Relaxed structures: LaCu4In

In LaCu4In, one La atom in 4 was replaced by K, Sr or Ba. All runs used one cell of 24 atoms, in which the atoms and the lattice relaxed.

LaCu4In (F-43m), relaxed in optPBE-vdW (VASP):
{"group": "F-43m", "cell": {"a": 7.478}, "sites": [["Cu", "16e", 0.1238, 0.1238, 0.3762], ["In", "4d", 0.25, 0.25, 0.75], ["La", "4a", 0, 0, 0]]}

LaCu4In (F-43m), relaxed in r2SCAN+D3(BJ)-ATM (our DFT code):
{"group": "F-43m", "cell": {"a": 7.33}, "sites": [["Cu", "16e", 0.1235, 0.1235, 0.3765], ["In", "4d", 0.25, 0.25, 0.75], ["La", "4a", 0, 0, 0]]}

K substituting for La in LaCu4In (F-43m), 1 in 4, relaxed in r2SCAN (our DFT code):
{"group": "P-43m", "cell": {"a": 7.348}, "sites": [["Cu", "4e", 0.3765, 0.3765, 0.3765], ["Cu", "12i", 0.1246, 0.1246, 0.3792], ["In", "4e", 0.2431, 0.2431, 0.7569], ["K", "1a", 0, 0, 0], ["La", "3c", 0, 0.5, 0.5]]}

K substituting for La in LaCu4In (F-43m), 1 in 4, relaxed in PBEsol (our DFT code):
{"group": "P-43m", "cell": {"a": 7.284}, "sites": [["Cu", "4e", 0.3763, 0.3763, 0.3763], ["Cu", "12i", 0.1249, 0.1249, 0.3792], ["In", "4e", 0.2431, 0.2431, 0.7569], ["K", "1a", 0, 0, 0], ["La", "3c", 0, 0.5, 0.5]]}

K substituting for La in LaCu4In (F-43m), 1 in 4, relaxed in optPBE-vdW (VASP):
{"group": "P-43m", "cell": {"a": 7.476}, "sites": [["Cu", "4e", 0.3763, 0.3763, 0.3763], ["Cu", "12i", 0.1253, 0.1253, 0.3798], ["In", "4e", 0.244, 0.244, 0.756], ["K", "1a", 0, 0, 0], ["La", "3c", 0, 0.5, 0.5]]}

K substituting for La in LaCu4In (F-43m), 1 in 4, relaxed in r2SCAN+D3(BJ)-ATM (our DFT code):
{"group": "P-43m", "cell": {"a": 7.313}, "sites": [["Cu", "4e", 0.3764, 0.3764, 0.3764], ["Cu", "12i", 0.1245, 0.1245, 0.3788], ["In", "4e", 0.2429, 0.2429, 0.7571], ["K", "1a", 0, 0, 0], ["La", "3c", 0, 0.5, 0.5]]}

Sr substituting for La in LaCu4In (F-43m), 1 in 4, relaxed in r2SCAN (our DFT code):
{"group": "P-43m", "cell": {"a": 7.356}, "sites": [["Cu", "4e", 0.3764, 0.3764, 0.3764], ["Cu", "12i", 0.1242, 0.1242, 0.3779], ["In", "4e", 0.2477, 0.2477, 0.7523], ["La", "3c", 0, 0.5, 0.5], ["Sr", "1a", 0, 0, 0]]}

Sr substituting for La in LaCu4In (F-43m), 1 in 4, relaxed in PBEsol (our DFT code):
{"group": "P-43m", "cell": {"a": 7.291}, "sites": [["Cu", "4e", 0.3762, 0.3762, 0.3762], ["Cu", "12i", 0.1245, 0.1245, 0.3778], ["In", "4e", 0.2477, 0.2477, 0.7523], ["La", "3c", 0, 0.5, 0.5], ["Sr", "1a", 0, 0, 0]]}

Sr substituting for La in LaCu4In (F-43m), 1 in 4, relaxed in optPBE-vdW (VASP):
{"group": "P-43m", "cell": {"a": 7.485}, "sites": [["Cu", "4e", 0.3763, 0.3763, 0.3763], ["Cu", "12i", 0.1246, 0.1246, 0.3779], ["In", "4e", 0.2482, 0.2482, 0.7518], ["La", "3c", 0, 0.5, 0.5], ["Sr", "1a", 0, 0, 0]]}

Sr substituting for La in LaCu4In (F-43m), 1 in 4, relaxed in r2SCAN+D3(BJ)-ATM (our DFT code):
{"group": "P-43m", "cell": {"a": 7.321}, "sites": [["Cu", "4e", 0.3764, 0.3764, 0.3764], ["Cu", "12i", 0.1241, 0.1241, 0.3777], ["In", "4e", 0.2476, 0.2476, 0.7524], ["La", "3c", 0, 0.5, 0.5], ["Sr", "1a", 0, 0, 0]]}

Ba substituting for La in LaCu4In (F-43m), 1 in 4, relaxed in r2SCAN (our DFT code):
{"group": "P-43m", "cell": {"a": 7.403}, "sites": [["Ba", "1a", 0, 0, 0], ["Cu", "4e", 0.3768, 0.3768, 0.3768], ["Cu", "12i", 0.1265, 0.1265, 0.3831], ["In", "4e", 0.2527, 0.2527, 0.7473], ["La", "3c", 0, 0.5, 0.5]]}

Ba substituting for La in LaCu4In (F-43m), 1 in 4, relaxed in PBEsol (our DFT code):
{"group": "P-43m", "cell": {"a": 7.332}, "sites": [["Ba", "1a", 0, 0, 0], ["Cu", "4e", 0.3766, 0.3766, 0.3766], ["Cu", "12i", 0.1264, 0.1264, 0.3822], ["In", "4e", 0.2522, 0.2522, 0.7478], ["La", "3c", 0, 0.5, 0.5]]}

Ba substituting for La in LaCu4In (F-43m), 1 in 4, relaxed in optPBE-vdW (VASP):
{"group": "P-43m", "cell": {"a": 7.527}, "sites": [["Ba", "1a", 0, 0, 0], ["Cu", "4e", 0.3767, 0.3767, 0.3767], ["Cu", "12i", 0.1272, 0.1272, 0.3835], ["In", "4e", 0.2534, 0.2534, 0.7466], ["La", "3c", 0, 0.5, 0.5]]}

Ba substituting for La in LaCu4In (F-43m), 1 in 4, relaxed in r2SCAN+D3(BJ)-ATM (our DFT code):
{"group": "P-43m", "cell": {"a": 7.367}, "sites": [["Ba", "1a", 0, 0, 0], ["Cu", "4e", 0.3767, 0.3767, 0.3767], ["Cu", "12i", 0.1263, 0.1263, 0.3827], ["In", "4e", 0.2524, 0.2524, 0.7476], ["La", "3c", 0, 0.5, 0.5]]}
